Relaxed structures from a DFT study of C on Al's site in AlSb (F-43m)

They can include metastable forms and reference structures, such as a clean host or a free molecule. Learned potentials proposed many of the starting structures, and made any amorphous part.

A periodic cell (Al26CSb27, charge -1), relaxed in HSE06:
54
Lattice="9.2372 0 -9.2372 0 9.2372 -9.2372 9.2372 9.2372 0" pbc="T T T"
Al 15.448 15.459 -18.428
Sb 10.573 10.612 -17.165
Sb 17.067 17.133 -17.061
Sb 13.839 13.838 -16.964
Al 15.386 12.326 -15.39
Al 12.323 15.38 -15.402
Al 18.427 15.456 -15.447
Al 15.426 18.441 -15.43
Sb 10.77 7.705 -13.876
Sb 13.859 10.746 -13.87
Sb 7.685 10.789 -13.87
Sb 10.762 13.836 -13.888
Sb 13.861 16.927 -13.862
Sb 16.957 13.842 -13.844
Al 12.327 6.19 -12.323
Al 9.242 9.258 -12.333
Al 12.337 12.323 -12.342
Al 15.402 15.384 -12.323
Al 9.303 15.461 -12.278
Al 12.302 18.447 -12.297
Al 15.474 9.263 -12.249
Sb 10.786 4.642 -10.79
Sb 7.702 7.714 -10.79
Sb 13.875 7.711 -10.769
Sb 4.629 10.792 -10.805
Sb 10.785 10.795 -10.785
Sb 13.882 13.839 -10.771
Sb 7.716 13.905 -10.778
Sb 10.677 17.133 -10.655
Sb 17.149 10.631 -10.573
Al 12.287 15.457 -9.297
C 9.237 18.435 -9.257
Al 6.229 3.025 -9.244
Al 9.245 6.176 -9.243
Al 6.162 9.258 -9.247
Al 12.331 9.259 -9.239
Al 9.248 12.344 -9.244
Sb 7.7 4.639 -7.703
Sb 4.62 7.707 -7.718
Sb 10.79 7.715 -7.699
Sb 7.707 10.798 -7.703
Sb 13.868 10.793 -7.686
Sb 10.78 13.903 -7.712
Al 9.236 3.015 -6.241
Al 3.08 3.114 -6.17
Al 6.171 6.19 -6.161
Al 3.01 9.251 -6.244
Al 9.251 9.259 -6.156
Sb 4.629 4.649 -4.626
Sb 7.721 7.713 -4.61
Sb 10.802 10.793 -4.617
Al 6.179 3.116 -3.08
Al 0.006 3.027 -3.019
Al 3.018 3.019 -0.022

A periodic cell (Al26CSb27, charge -2, net moment 1 μB), relaxed in HSE06:
54
Lattice="9.2372 0 -9.2372 0 9.2372 -9.2372 9.2372 9.2372 0" pbc="T T T"
Al 12.228 12.275 -18.394
Al 15.313 15.281 -18.44
Sb 16.907 17.079 -17.303
Sb 10.665 10.624 -17.044
Sb 13.857 13.742 -16.858
Al 9.318 12.279 -15.482
Al 18.42 15.574 -15.535
Al 12.332 15.354 -15.379
Al 12.416 9.507 -15.298
Al 15.378 12.232 -15.233
Sb 10.797 7.793 -13.938
Sb 7.687 10.789 -13.936
Sb 10.855 13.744 -13.851
Sb 16.967 13.925 -13.887
Sb 13.843 16.969 -13.87
Sb 14.198 10.561 -13.514
Al 12.282 6.223 -12.361
Al 9.228 9.26 -12.361
Al 9.281 15.284 -12.388
Al 9.227 3.062 -12.283
Al 12.479 12.231 -12.333
Al 15.384 15.411 -12.33
Sb 10.805 4.646 -10.789
Sb 7.688 7.731 -10.788
Sb 4.54 10.786 -10.786
Sb 10.787 10.791 -10.808
Sb 7.643 13.82 -10.832
Sb 10.412 17.083 -10.789
Sb 13.862 7.657 -10.746
Sb 13.828 13.926 -10.746
Sb 17.542 10.888 -10.16
Al 9.216 6.15 -9.256
Al 12.297 9.215 -9.255
Al 9.207 12.313 -9.267
Al 12.182 15.572 -9.293
Al 6.185 3.063 -9.246
Al 6.116 9.259 -9.245
Sb 10.72 13.928 -7.756
Sb 7.684 4.645 -7.668
Sb 10.777 7.67 -7.695
Sb 4.54 7.789 -7.676
Sb 7.668 10.79 -7.686
Sb 13.804 10.81 -7.73
Al 15.407 9.228 -6.278
Al 6.117 6.222 -6.188
Al 9.219 9.215 -6.172
Al 12.261 12.378 -6.209
Sb 4.585 4.653 -4.651
Sb 10.744 10.808 -4.662
Sb 7.734 7.653 -4.606
Al 6.1 3.034 -3.136
Al 12.198 9.221 -3.063
Al 6.847 8.893 -2.388
C 8.297 8.64 -0.933

A periodic cell (Al26CSb27, charge -3), relaxed in HSE06:
54
Lattice="9.2372 0 -9.2372 0 9.2372 -9.2372 9.2372 9.2372 0" pbc="T T T"
Al 12.213 12.254 -18.39
Al 15.321 15.302 -18.41
Sb 16.912 17.11 -17.295
Sb 10.682 10.584 -17.029
Sb 13.845 13.733 -16.869
Al 9.325 12.258 -15.496
Al 18.385 15.603 -15.544
Al 12.333 15.346 -15.375
Al 12.441 9.515 -15.277
Al 15.385 12.248 -15.23
Sb 10.799 7.788 -13.935
Sb 7.681 10.789 -13.939
Sb 10.843 13.734 -13.86
Sb 16.974 13.947 -13.889
Sb 13.844 16.969 -13.871
Sb 14.221 10.578 -13.491
Al 12.267 6.206 -12.352
Al 9.232 9.267 -12.362
Al 9.313 15.308 -12.377
Al 12.484 12.247 -12.325
Al 18.402 12.282 -12.281
Al 15.384 15.419 -12.332
Sb 10.789 4.618 -10.798
Sb 7.696 7.734 -10.781
Sb 4.535 10.782 -10.793
Sb 10.79 10.798 -10.799
Sb 7.645 13.843 -10.829
Sb 10.423 17.115 -10.778
Sb 13.851 7.642 -10.749
Sb 13.829 13.947 -10.74
Sb 17.545 10.886 -10.156
Al 9.218 6.133 -9.254
Al 12.305 9.213 -9.252
Al 9.21 12.334 -9.263
Al 15.424 12.284 -9.306
Al 12.176 15.599 -9.331
Al 6.115 9.264 -9.242
Sb 10.722 13.956 -7.754
Sb 7.675 4.618 -7.683
Sb 10.776 7.666 -7.696
Sb 4.545 7.783 -7.675
Sb 7.676 10.796 -7.683
Sb 13.818 10.81 -7.731
Al 15.411 9.193 -6.276
Al 6.127 6.206 -6.203
Al 9.22 9.21 -6.164
Al 12.251 12.372 -6.216
Sb 4.583 4.649 -4.654
Sb 7.73 7.638 -4.613
Sb 10.741 10.806 -4.648
Al 6.106 3.041 -3.128
Al 12.199 9.182 -3.059
Al 6.837 8.896 -2.394
C 8.292 8.649 -0.941

A periodic cell (Al26CSb27, charge +1), relaxed in DD-RSH-CAM:
54
Lattice="9.2372 0 -9.2372 0 9.2372 -9.2372 9.2372 9.2372 0" pbc="T T T"
Sb 10.575 10.581 -17.137
Sb 17.119 17.14 -17.12
Sb 13.866 13.865 -16.94
Al 12.321 15.394 -15.39
Sb 13.857 10.774 -13.854
Sb 16.942 13.864 -13.864
Sb 13.856 16.947 -13.855
Sb 10.78 7.702 -13.843
Sb 7.707 10.78 -13.842
Sb 10.772 13.865 -13.845
Al 9.24 9.234 -12.303
Al 12.317 12.317 -12.314
Al 15.391 15.393 -12.32
Sb 10.773 4.633 -10.772
Sb 7.694 7.696 -10.779
Sb 13.845 7.7 -10.781
Sb 4.631 10.779 -10.765
Sb 10.78 10.781 -10.778
Sb 7.696 13.84 -10.779
Sb 13.847 13.864 -10.768
Sb 17.136 10.583 -10.574
Sb 10.595 17.14 -10.589
Al 6.205 3.036 -9.204
Al 3.038 6.199 -9.197
Al 9.237 6.17 -9.236
Al 6.17 9.234 -9.232
Al 12.306 9.233 -9.241
Al 9.237 12.304 -9.236
C 9.236 18.448 -9.238
Sb 7.702 4.632 -7.699
Sb 4.629 7.703 -7.692
Sb 10.781 7.696 -7.693
Sb 7.696 10.781 -7.693
Sb 13.843 10.778 -7.707
Sb 10.778 13.84 -7.694
Al 6.197 0.045 -6.195
Al 9.207 3.037 -6.203
Al 3.086 3.076 -6.152
Al 0.037 6.201 -6.199
Al 6.153 6.15 -6.154
Al 3.034 9.208 -6.201
Al 9.234 9.232 -6.168
Al 6.159 12.318 -6.157
Sb 4.619 4.617 -4.618
Sb 7.694 7.699 -4.63
Sb 10.768 10.779 -4.631
Al 6.151 3.077 -3.083
Al 3.083 6.15 -3.083
Al 3.042 0.045 -3.04
Al 0.033 3.037 -3.032
Al 9.202 6.2 -3.036
Al 6.203 9.207 -3.035
Al 3.032 3.037 -0.03
Al 6.2 6.199 -0.037

A periodic cell (Al26CSb27, net moment 1 μB), relaxed in DD-RSH-CAM:
54
Lattice="9.2372 0 -9.2372 0 9.2372 -9.2372 9.2372 9.2372 0" pbc="T T T"
Al 15.443 15.447 -18.456
Sb 10.581 10.602 -17.132
Sb 17.094 17.134 -17.081
Sb 13.851 13.847 -16.941
Al 9.227 6.208 -15.433
Al 6.195 9.24 -15.425
Al 15.394 12.319 -15.384
Al 12.324 15.388 -15.387
Sb 10.776 7.699 -13.852
Sb 13.859 10.763 -13.851
Sb 10.771 13.847 -13.858
Sb 7.693 10.782 -13.846
Sb 16.947 13.848 -13.841
Sb 13.86 16.938 -13.849
Al 6.161 6.152 -12.312
Al 3.051 9.241 -12.275
Al 9.242 9.244 -12.311
Al 12.328 12.32 -12.316
Al 9.257 15.447 -12.266
Sb 10.783 4.636 -10.774
Sb 7.699 7.705 -10.774
Sb 13.859 7.701 -10.765
Sb 4.633 10.783 -10.782
Sb 10.781 10.787 -10.772
Sb 13.871 13.848 -10.761
Sb 7.704 13.874 -10.769
Sb 17.139 10.609 -10.57
Sb 10.634 17.134 -10.611
Al 6.217 3.028 -9.208
Al 3.044 6.208 -9.243
Al 9.243 6.17 -9.232
Al 6.164 9.244 -9.23
Al 12.319 9.244 -9.232
Al 9.24 12.325 -9.233
C 9.238 18.458 -9.236
Sb 7.7 4.636 -7.691
Sb 4.625 7.698 -7.696
Sb 10.786 7.703 -7.689
Sb 7.703 10.786 -7.691
Sb 13.853 10.783 -7.685
Sb 10.777 13.873 -7.697
Al 9.217 3.028 -6.208
Al 3.078 3.095 -6.155
Al 3.028 9.225 -6.21
Al 9.242 9.242 -6.153
Al 6.161 6.166 -6.146
Sb 4.621 4.627 -4.615
Sb 7.708 7.701 -4.61
Sb 10.788 10.782 -4.616
Al 6.166 3.098 -3.074
Al 3.088 6.167 -3.078
Al 0.026 3.03 -3.018
Al 6.218 9.23 -3.016
Al 3.03 3.026 -0.022

A periodic cell (Al26CSb27, charge -1), relaxed in DD-RSH-CAM:
54
Lattice="9.2372 0 -9.2372 0 9.2372 -9.2372 9.2372 9.2372 0" pbc="T T T"
Al 15.448 15.459 -18.428
Sb 10.573 10.612 -17.165
Sb 17.067 17.133 -17.061
Sb 13.839 13.838 -16.964
Al 15.386 12.326 -15.39
Al 12.323 15.38 -15.402
Al 18.427 15.456 -15.447
Al 15.426 18.441 -15.43
Sb 10.77 7.705 -13.876
Sb 13.859 10.746 -13.87
Sb 7.685 10.789 -13.87
Sb 10.762 13.836 -13.888
Sb 13.861 16.927 -13.862
Sb 16.957 13.842 -13.844
Al 12.327 6.19 -12.323
Al 9.242 9.258 -12.333
Al 12.337 12.323 -12.342
Al 15.402 15.384 -12.323
Al 9.303 15.461 -12.278
Al 12.302 18.447 -12.297
Al 15.474 9.263 -12.249
Sb 10.786 4.642 -10.79
Sb 7.702 7.714 -10.79
Sb 13.875 7.711 -10.769
Sb 4.629 10.792 -10.805
Sb 10.785 10.795 -10.785
Sb 13.882 13.839 -10.771
Sb 7.716 13.905 -10.778
Sb 10.677 17.133 -10.655
Sb 17.149 10.631 -10.573
Al 12.287 15.457 -9.297
C 9.237 18.435 -9.257
Al 6.229 3.025 -9.244
Al 9.245 6.176 -9.243
Al 6.162 9.258 -9.247
Al 12.331 9.259 -9.239
Al 9.248 12.344 -9.244
Sb 7.7 4.639 -7.703
Sb 4.62 7.707 -7.718
Sb 10.79 7.715 -7.699
Sb 7.707 10.798 -7.703
Sb 13.868 10.793 -7.686
Sb 10.78 13.903 -7.712
Al 9.236 3.015 -6.241
Al 3.08 3.114 -6.17
Al 6.171 6.19 -6.161
Al 3.01 9.251 -6.244
Al 9.251 9.259 -6.156
Sb 4.629 4.649 -4.626
Sb 7.721 7.713 -4.61
Sb 10.802 10.793 -4.617
Al 6.179 3.116 -3.08
Al 0.006 3.027 -3.019
Al 3.018 3.019 -0.022

A periodic cell (Al26CSb27, charge -2, net moment 1 μB), relaxed in DD-RSH-CAM:
54
Lattice="9.2372 0 -9.2372 0 9.2372 -9.2372 9.2372 9.2372 0" pbc="T T T"
Al 12.225 12.274 -18.395
Al 15.314 15.281 -18.436
Sb 16.91 17.083 -17.304
Sb 10.659 10.617 -17.05
Sb 13.857 13.738 -16.856
Al 9.318 12.278 -15.484
Al 18.417 15.576 -15.536
Al 12.332 15.353 -15.379
Al 12.416 9.511 -15.298
Al 15.378 12.229 -15.229
Sb 10.797 7.794 -13.942
Sb 7.687 10.789 -13.937
Sb 10.857 13.74 -13.851
Sb 16.969 13.925 -13.887
Sb 13.844 16.971 -13.869
Sb 14.203 10.553 -13.508
Al 12.281 6.225 -12.362
Al 9.228 9.26 -12.362
Al 9.284 15.284 -12.387
Al 9.224 3.061 -12.28
Al 12.484 12.228 -12.333
Al 15.384 15.41 -12.33
Sb 10.806 4.646 -10.791
Sb 7.688 7.732 -10.788
Sb 4.539 10.786 -10.786
Sb 10.787 10.792 -10.809
Sb 7.642 13.822 -10.832
Sb 10.412 17.087 -10.787
Sb 13.864 7.658 -10.747
Sb 13.827 13.927 -10.745
Sb 17.547 10.887 -10.154
Al 9.216 6.149 -9.257
Al 12.297 9.215 -9.256
Al 9.207 12.314 -9.267
Al 12.181 15.574 -9.296
Al 6.187 3.062 -9.248
Al 6.115 9.258 -9.245
Sb 10.719 13.93 -7.756
Sb 7.682 4.646 -7.668
Sb 10.776 7.67 -7.696
Sb 4.537 7.791 -7.675
Sb 7.667 10.791 -7.686
Sb 13.805 10.811 -7.731
Al 15.408 9.227 -6.279
Al 6.115 6.224 -6.188
Al 9.218 9.215 -6.172
Al 12.26 12.378 -6.21
Sb 4.585 4.654 -4.651
Sb 10.743 10.809 -4.662
Sb 7.733 7.653 -4.604
Al 6.099 3.034 -3.136
Al 12.196 9.221 -3.062
Al 6.848 8.896 -2.387
C 8.297 8.64 -0.933

A periodic cell (Al26CSb27, charge -3), relaxed in DD-RSH-CAM:
54
Lattice="9.2372 0 -9.2372 0 9.2372 -9.2372 9.2372 9.2372 0" pbc="T T T"
Al 12.209 12.251 -18.388
Al 15.32 15.302 -18.408
Sb 16.915 17.114 -17.296
Sb 10.674 10.572 -17.036
Sb 13.845 13.729 -16.868
Al 9.326 12.255 -15.501
Al 18.385 15.606 -15.546
Al 12.333 15.345 -15.375
Al 12.442 9.523 -15.276
Al 15.383 12.245 -15.225
Sb 10.801 7.791 -13.94
Sb 7.683 10.789 -13.94
Sb 10.844 13.73 -13.86
Sb 16.976 13.948 -13.891
Sb 13.844 16.97 -13.871
Sb 14.228 10.569 -13.483
Al 12.266 6.207 -12.353
Al 9.233 9.266 -12.363
Al 9.315 15.307 -12.377
Al 12.489 12.244 -12.327
Al 18.399 12.281 -12.281
Al 15.384 15.418 -12.332
Sb 10.789 4.616 -10.8
Sb 13.853 7.643 -10.751
Sb 7.696 7.734 -10.781
Sb 4.534 10.783 -10.791
Sb 10.79 10.799 -10.801
Sb 7.644 13.845 -10.83
Sb 10.422 17.118 -10.776
Sb 13.826 13.948 -10.738
Sb 17.552 10.887 -10.149
Al 9.218 6.131 -9.255
Al 12.305 9.212 -9.253
Al 9.21 12.335 -9.263
Al 15.424 12.283 -9.31
Al 12.174 15.601 -9.331
Al 6.114 9.263 -9.241
Sb 10.722 13.958 -7.754
Sb 7.674 4.616 -7.684
Sb 10.775 7.666 -7.697
Sb 4.541 7.786 -7.673
Sb 7.675 10.798 -7.683
Sb 13.818 10.811 -7.733
Al 15.412 9.195 -6.277
Al 6.126 6.207 -6.204
Al 9.219 9.21 -6.165
Al 12.251 12.372 -6.216
Sb 4.583 4.65 -4.654
Sb 7.728 7.639 -4.612
Sb 10.739 10.807 -4.648
Al 6.106 3.04 -3.129
Al 12.198 9.184 -3.059
Al 6.842 8.898 -2.39
C 8.295 8.652 -0.938
